Relaxed structures: K2Se3

One point defect at a time was put into K2Se3: Se vacancy (5-fold site); Se vacancy (7-fold site); Se interstitial. The perfect cell has 30 atoms. Its lattice was held, and the atoms relaxed.

K2Se3 (Cc), relaxed in r2SCAN (VASP):
{"group": "Cc", "cell": {"a": 7.68, "b": 10.507, "c": 7.674, "beta": 90.0}, "sites": [["K", "4a", 0.0001, 0.4141, 0.1501], ["K", "4a", 0.0001, 0.0999, 0.3728], ["Se", "4a", 0.244, 0.1584, 0.9988], ["Se", "4a", 0.2559, 0.3415, 0.4991], ["Se", "4a", 0.5, 0.2922, 0.317]]}

K2Se3 (Cc), relaxed in LDA (VASP):
{"group": "Cc", "cell": {"a": 7.374, "b": 10.2, "c": 7.27, "beta": 90.0}, "sites": [["K", "4a", 0.0003, 0.4152, 0.1527], ["K", "4a", 0.5, 0.4068, 0.8693], ["Se", "4a", 0, 0.2159, 0.8046], ["Se", "4a", 0.2468, 0.3359, 0.5064], ["Se", "4a", 0.2528, 0.163, 0.0048]]}

A neutral Se vacancy (5-fold site) in K2Se3 (Cc), 30-atom cell, relaxed in r2SCAN (VASP):
29
Lattice="-3.8402 -5.2537 -7.6739 -3.8402 5.2537 -7.6739 7.6803 0 -7.6739" pbc="T T T"
Se 1.82 -1.665 -19.16
K 0.109 1.089 -18.236
Se -0.076 -2.163 -17.773
K -3.948 -0.909 -16.523
Se -1.859 1.649 -15.428
Se 1.957 -3.592 -15.252
Se 1.863 1.655 -15.236
K 0.003 -1.044 -14.365
K 3.823 4.198 -14.369
Se 3.872 -3.034 -13.937
Se -0.068 2.208 -13.947
K -3.826 0.81 -12.755
K -0.17 -4.441 -12.669
K 3.994 0.825 -12.652
Se -1.816 -1.668 -11.503
Se 1.94 -1.625 -11.521
Se 1.911 3.636 -11.514
Se -2.635 3.575 -11.444
K -0.083 1.083 -10.586
Se 0.077 -2.181 -10.121
K -3.844 -0.882 -8.805
K 3.968 -0.919 -8.832
Se -1.971 -3.584 -7.69
Se -1.858 1.708 -7.678
Se 1.867 1.688 -7.733
K 0.014 -1.044 -6.792
Se 0.023 2.182 -6.284
Se -1.233 -1.678 -3.764
K -0.015 1.138 -2.78

A neutral Se vacancy (5-fold site) in K2Se3 (Cc), 30-atom cell, relaxed in LDA (VASP):
29
Lattice="-3.6868 -5.1 -7.2704 -3.6868 5.1 -7.2704 7.3736 0 -7.2704" pbc="T T T"
Se 1.811 -1.669 -18.205
K 0.123 0.992 -17.256
Se -0.077 -2.176 -16.736
K -3.804 -0.889 -15.682
Se -1.858 1.634 -14.671
Se 1.806 -3.436 -14.491
Se 1.825 1.655 -14.44
K 0.003 -0.944 -13.577
K 3.674 4.136 -13.622
Se 3.716 -2.861 -13.143
Se -0.09 2.221 -13.121
K -3.676 0.74 -12.115
K -0.153 -4.326 -12.007
K 3.831 0.792 -11.993
Se 1.937 -1.644 -10.974
Se 1.775 3.473 -10.956
Se -1.802 -1.66 -10.938
Se -2.497 3.404 -10.842
K -0.08 0.98 -10.003
Se 0.082 -2.206 -9.491
K 3.826 -0.895 -8.397
K -3.694 -0.821 -8.366
Se 1.865 1.681 -7.369
Se -1.812 -3.417 -7.346
Se -1.824 1.706 -7.299
K 0.015 -0.933 -6.44
Se 0.029 2.189 -5.837
Se -1.243 -1.682 -3.579
K -0.019 1.059 -2.609

A neutral Se vacancy (7-fold site) in K2Se3 (Cc), 30-atom cell, relaxed in r2SCAN (VASP):
29
Lattice="-3.8402 -5.2537 -7.6739 -3.8402 5.2537 -7.6739 7.6803 0 -7.6739" pbc="T T T"
K -0.081 1.002 -18.144
Se 0.348 -2.283 -17.88
K -3.781 -0.912 -16.514
Se 1.984 -3.526 -15.365
Se 1.864 1.67 -15.397
Se -1.879 1.731 -15.335
K -0.015 -1.047 -14.511
K 3.736 4.2 -14.425
Se 0.029 2.223 -13.969
Se 3.859 -3.117 -13.908
K 0.025 -4.383 -12.672
K -3.735 0.947 -12.703
K 3.711 0.815 -12.648
Se 1.775 -1.705 -11.509
Se -1.966 -1.644 -11.479
Se 2.192 3.544 -11.491
Se -1.968 3.604 -11.479
K 0.046 1.093 -10.532
Se -0.087 -2.169 -10.081
Se -3.848 3.052 -10.094
K 3.804 -0.794 -8.885
K -3.817 -0.897 -8.722
Se -1.956 -3.625 -7.649
Se -1.937 1.695 -7.565
Se 1.807 1.759 -7.606
K -0.016 -1.013 -6.686
Se -0.054 2.204 -6.179
Se -1.877 -1.75 -3.848
K -0.106 1.039 -2.867

A neutral Se vacancy (7-fold site) in K2Se3 (Cc), 30-atom cell, relaxed in LDA (VASP):
29
Lattice="-3.6868 -5.1 -7.2704 -3.6868 5.1 -7.2704 7.3736 0 -7.2704" pbc="T T T"
K -0.086 0.913 -17.161
Se 0.251 -2.329 -16.797
K -3.653 -0.85 -15.671
Se 1.81 -3.426 -14.561
Se -1.854 1.723 -14.557
Se 1.864 1.67 -14.629
K 0.012 -0.921 -13.651
K 3.621 4.141 -13.665
Se 3.692 -2.943 -13.094
Se 0.045 2.251 -13.121
K -3.603 0.89 -12.054
K -0.025 -4.251 -12.028
K 3.59 0.771 -12.013
Se -1.929 -1.662 -10.935
Se 1.786 -1.711 -10.945
Se -1.818 3.441 -10.944
Se 2.022 3.408 -10.949
K 0.034 0.995 -9.941
Se -3.685 2.874 -9.48
Se -0.065 -2.19 -9.447
K 3.642 -0.794 -8.421
K -3.689 -0.874 -8.312
Se -1.83 -3.457 -7.317
Se 1.867 1.856 -7.346
Se -1.892 1.67 -7.228
K -0.003 -0.923 -6.316
Se 0.014 2.186 -5.809
Se -1.867 -1.739 -3.682
K -0.118 0.945 -2.709

A neutral Se interstitial in K2Se3 (Cc), 30-atom cell, relaxed in r2SCAN (VASP):
31
Lattice="-3.8402 -5.2537 -7.6739 -3.8402 5.2537 -7.6739 7.6803 0 -7.6739" pbc="T T T"
K -0.132 1.066 -18.592
Se 0.056 -2.116 -17.884
Se 2.101 2.031 -16.657
K -3.832 -0.849 -16.598
Se 2.013 -3.568 -15.527
Se -1.732 1.659 -15.364
K -0.201 -1.146 -14.482
Se 1.95 1.094 -14.509
K 3.72 4.096 -14.534
Se 3.891 -3.074 -14.135
Se -0.112 2.232 -13.696
K 0.192 -4.159 -12.827
K -3.809 0.831 -12.799
K 4.323 0.822 -12.494
Se -1.639 3.988 -11.902
Se -5.782 -1.643 -11.67
Se 1.893 -1.511 -11.65
Se -1.824 -1.634 -11.546
Se 1.947 3.655 -11.494
K -0.031 1.11 -10.588
Se -3.366 3.13 -10.448
Se 0.087 -2.141 -10.209
K -3.883 -0.86 -8.962
K 3.738 -0.882 -8.863
Se -1.907 -3.642 -7.8
Se 1.862 1.637 -7.792
Se -1.856 1.695 -7.768
K 0.059 -1.058 -6.888
Se 0.013 2.186 -6.375
Se -1.547 -1.721 -4.023
K 0.118 1.098 -2.958

A neutral Se interstitial in K2Se3 (Cc), 30-atom cell, relaxed in LDA (VASP):
31
Lattice="-3.6868 -5.1 -7.2704 -3.6868 5.1 -7.2704 7.3736 0 -7.2704" pbc="T T T"
K -0.211 0.969 -17.607
Se 0.03 -2.131 -16.884
Se 1.972 1.975 -15.826
K -3.678 -0.808 -15.711
Se 1.874 -3.404 -14.777
Se -1.711 1.669 -14.655
K -0.215 -1.03 -13.714
Se 1.987 0.998 -13.678
K 3.526 4.007 -13.741
Se 3.741 -2.907 -13.331
Se -0.084 2.27 -12.907
K 0.184 -4.009 -12.202
K -3.609 0.805 -12.165
K 4.264 0.764 -11.807
Se -1.536 3.888 -11.307
Se -5.49 -1.595 -11.095
Se 1.865 -1.481 -11.135
Se -1.823 -1.648 -10.976
Se 1.755 3.507 -10.924
K -0.047 0.997 -10.017
Se -3.227 2.898 -9.761
Se 0.104 -2.166 -9.599
K -3.715 -0.818 -8.496
K 3.572 -0.819 -8.439
Se -1.75 -3.479 -7.437
Se 1.844 1.647 -7.43
Se -1.818 1.681 -7.388
K 0.074 -0.956 -6.516
Se 0.024 2.218 -5.924
Se -1.547 -1.771 -3.84
K 0.104 0.984 -2.762
